Relaxed structures: As3Se2

In As3Se2, one As atom in 21 (3-fold site) was replaced by P, Ge or Pb. All runs used one cell of 35 atoms, in which the atoms and the lattice relaxed.

As3Se2 (R-3m), relaxed in r2SCAN+D3(BJ):
{"group": "R-3m", "cell": {"a": 3.657, "c": 29.054}, "sites": [["As", "3a", 0, 0, 0], ["As", "6c", 0, 0, 0.1895], ["Se", "6c", 0, 0, 0.3876]]}

As3Se2 (R-3m), relaxed in rVV10:
{"group": "R-3m", "cell": {"a": 3.804, "c": 28.114}, "sites": [["As", "3a", 0, 0, 0], ["As", "6c", 0, 0, 0.1905], ["Se", "6c", 0, 0, 0.391]]}

As3Se2 (R-3m), relaxed in r2SCAN+rVV10:
{"group": "R-3m", "cell": {"a": 3.663, "c": 29.167}, "sites": [["As", "3a", 0, 0, 0], ["As", "6c", 0, 0, 0.1894], ["Se", "6c", 0, 0, 0.3875]]}

As3Se2 (R-3m), relaxed in HSE06+D3(BJ):
{"group": "R-3m", "cell": {"a": 3.634, "c": 26.992}, "sites": [["As", "3a", 0, 0, 0], ["As", "6c", 0, 0, 0.1913], ["Se", "6c", 0, 0, 0.3917]]}

P substituting for As (3-fold site) in As3Se2 (R-3m), 1 in 21, relaxed in r2SCAN+D3(BJ):
{"group": "R3", "cell": {"a": 9.647, "c": 29.121}, "sites": [["As", "3a", 0, 0, 0.2398], ["As", "3a", 0, 0, 0.4287], ["As", "9b", 0.0465, 0.8084, 0.0948], ["As", "9b", 0.0488, 0.8091, 0.2854], ["As", "9b", 0.0503, 0.8112, 0.9065], ["As", "9b", 0.1422, 0.4287, 0.4286], ["As", "9b", 0.144, 0.4264, 0.6188], ["As", "9b", 0.1471, 0.4342, 0.2394], ["P", "3a", 0, 0, 0.6136], ["Se", "3a", 0, 0, 0.0404], ["Se", "3a", 0, 0, 0.8161], ["Se", "9b", 0.0473, 0.8108, 0.7075], ["Se", "9b", 0.0474, 0.8087, 0.4827], ["Se", "9b", 0.1427, 0.4291, 0.8158], ["Se", "9b", 0.1432, 0.4288, 0.0409]]}

P substituting for As (3-fold site) in As3Se2 (R-3m), 1 in 21, relaxed in rVV10:
{"group": "R3", "cell": {"a": 10.034, "c": 28.121}, "sites": [["As", "3a", 0, 0, 0.2387], ["As", "3a", 0, 0, 0.4283], ["As", "9b", 0.0443, 0.8063, 0.0943], ["As", "9b", 0.0482, 0.8085, 0.2864], ["As", "9b", 0.0511, 0.8118, 0.9052], ["As", "9b", 0.1407, 0.4282, 0.4294], ["As", "9b", 0.1446, 0.4261, 0.6197], ["As", "9b", 0.1486, 0.4361, 0.2383], ["P", "3a", 0, 0, 0.6141], ["Se", "3a", 0, 0, 0.0367], ["Se", "3a", 0, 0, 0.82], ["Se", "9b", 0.0476, 0.8106, 0.7043], ["Se", "9b", 0.0477, 0.809, 0.4862], ["Se", "9b", 0.1424, 0.4284, 0.8195], ["Se", "9b", 0.1433, 0.4284, 0.0375]]}

P substituting for As (3-fold site) in As3Se2 (R-3m), 1 in 21, relaxed in r2SCAN+rVV10:
{"group": "R3", "cell": {"a": 9.661, "c": 29.238}, "sites": [["As", "3a", 0, 0, 0.2398], ["As", "3a", 0, 0, 0.4287], ["As", "9b", 0.0465, 0.8085, 0.0948], ["As", "9b", 0.0488, 0.8092, 0.2853], ["As", "9b", 0.0503, 0.8112, 0.9065], ["As", "9b", 0.1422, 0.4287, 0.4286], ["As", "9b", 0.144, 0.4264, 0.6187], ["As", "9b", 0.1471, 0.4342, 0.2394], ["P", "3a", 0, 0, 0.6136], ["Se", "3a", 0, 0, 0.0407], ["Se", "3a", 0, 0, 0.816], ["Se", "9b", 0.0474, 0.8106, 0.7077], ["Se", "9b", 0.0475, 0.8088, 0.4826], ["Se", "9b", 0.1426, 0.4289, 0.8158], ["Se", "9b", 0.1433, 0.4287, 0.0411]]}

P substituting for As (3-fold site) in As3Se2 (R-3m), 1 in 21, relaxed in HSE06+D3(BJ):
{"group": "R3", "cell": {"a": 9.588, "c": 26.984}, "sites": [["As", "3a", 0, 0, 0.5713], ["As", "3a", 0, 0, 0.762], ["As", "9b", 0.0462, 0.2316, 0.4288], ["As", "9b", 0.0464, 0.2383, 0.2377], ["As", "9b", 0.0512, 0.2402, 0.0461], ["As", "9b", 0.1405, 0.7117, 0.5722], ["As", "9b", 0.142, 0.715, 0.3795], ["As", "9b", 0.1448, 0.7172, 0.7623], ["P", "3a", 0, 0, 0.3844], ["Se", "3a", 0, 0, 0.1795], ["Se", "3a", 0, 0, 0.964], ["Se", "9b", 0.0466, 0.2378, 0.8466], ["Se", "9b", 0.048, 0.2381, 0.6299], ["Se", "9b", 0.1421, 0.7143, 0.1797], ["Se", "9b", 0.1446, 0.7139, 0.9634]]}

Pb substituting for As (3-fold site) in As3Se2 (R-3m), 1 in 21, relaxed in r2SCAN+D3(BJ):
{"group": "R3", "cell": {"a": 10.035, "c": 27.997}, "sites": [["As", "3a", 0, 0, 0.1414], ["As", "3a", 0, 0, 0.3342], ["As", "9b", 0.0329, 0.2348, 0.6258], ["As", "9b", 0.0572, 0.4495, 0.6807], ["As", "9b", 0.0718, 0.2398, 0.8076], ["As", "9b", 0.137, 0.7022, 0.3355], ["As", "9b", 0.1446, 0.716, 0.9581], ["As", "9b", 0.1644, 0.7478, 0.1408], ["Pb", "3a", 0, 0, 0.9249], ["Se", "3a", 0, 0, 0.5268], ["Se", "3a", 0, 0, 0.753], ["Se", "9b", 0.0376, 0.2433, 0.4114], ["Se", "9b", 0.0506, 0.2418, 0.1958], ["Se", "9b", 0.1384, 0.7136, 0.5304], ["Se", "9b", 0.1441, 0.7151, 0.7536]]}

Pb substituting for As (3-fold site) in As3Se2 (R-3m), 1 in 21, relaxed in rVV10:
{"group": "R3", "cell": {"a": 10.342, "c": 27.954}, "sites": [["As", "3a", 0, 0, 0.57], ["As", "3a", 0, 0, 0.7611], ["As", "9b", 0.0323, 0.2328, 0.0519], ["As", "9b", 0.0565, 0.4477, 0.1078], ["As", "9b", 0.0708, 0.2394, 0.237], ["As", "9b", 0.1369, 0.7017, 0.7631], ["As", "9b", 0.1439, 0.7151, 0.3844], ["As", "9b", 0.165, 0.7494, 0.5704], ["Pb", "3a", 0, 0, 0.3571], ["Se", "3a", 0, 0, 0.1814], ["Se", "3a", 0, 0, 0.9571], ["Se", "9b", 0.0385, 0.2436, 0.8406], ["Se", "9b", 0.0483, 0.2402, 0.6267], ["Se", "9b", 0.1409, 0.7153, 0.9611], ["Se", "9b", 0.1437, 0.7143, 0.1814]]}

Pb substituting for As (3-fold site) in As3Se2 (R-3m), 1 in 21, relaxed in r2SCAN+rVV10:
{"group": "R3", "cell": {"a": 10.051, "c": 28.067}, "sites": [["As", "3a", 0, 0, 0.2842], ["As", "3a", 0, 0, 0.4772], ["As", "9b", 0.033, 0.235, 0.7687], ["As", "9b", 0.0569, 0.4492, 0.8237], ["As", "9b", 0.0718, 0.2398, 0.9504], ["As", "9b", 0.1369, 0.7022, 0.4784], ["As", "9b", 0.1447, 0.7164, 0.1011], ["As", "9b", 0.1646, 0.7479, 0.2836], ["Pb", "3a", 0, 0, 0.0675], ["Se", "3a", 0, 0, 0.6696], ["Se", "3a", 0, 0, 0.8959], ["Se", "9b", 0.0383, 0.2435, 0.5545], ["Se", "9b", 0.0504, 0.2415, 0.3386], ["Se", "9b", 0.1388, 0.7142, 0.6731], ["Se", "9b", 0.1438, 0.7149, 0.8964]]}

Pb substituting for As (3-fold site) in As3Se2 (R-3m), 1 in 21, relaxed in HSE06+D3(BJ):
{"group": "R3", "cell": {"a": 9.88, "c": 26.981}, "sites": [["As", "3a", 0, 0, 0.5233], ["As", "3a", 0, 0, 0.7154], ["As", "9b", 0.0358, 0.8038, 0.1889], ["As", "9b", 0.0484, 0.811, 0.5685], ["As", "9b", 0.0792, 0.8307, 0.3821], ["As", "9b", 0.1158, 0.3907, 0.5109], ["As", "9b", 0.1328, 0.4325, 0.901], ["As", "9b", 0.1644, 0.4273, 0.7157], ["Pb", "3a", 0, 0, 0.9272], ["Se", "3a", 0, 0, 0.1054], ["Se", "3a", 0, 0, 0.3268], ["Se", "9b", 0.0468, 0.8092, 0.7716], ["Se", "9b", 0.0497, 0.8067, 0.9915], ["Se", "9b", 0.1317, 0.4232, 0.1118], ["Se", "9b", 0.1427, 0.4277, 0.3253]]}
